Relaxed structures: Sr2ZrSnO6

In Sr2ZrSnO6, every Sr atom was replaced by Ca, Ba or Pb. Each began in the structure of Sr2ZrSnO6, and the atoms and the lattice relaxed within its symmetry.

Ba2ZrSnO6 (Fm-3m), held on the lattice of Sr2ZrSnO6, relaxed in PBEsol (VASP):
{"group": "Fm-3m", "cell": {"a": 8.193}, "sites": [["Ba", "8c", 0.25, 0.25, 0.25], ["O", "24e", 0, 0, 0.2491], ["Sn", "4a", 0, 0, 0], ["Zr", "4b", 0, 0, 0.5]]}
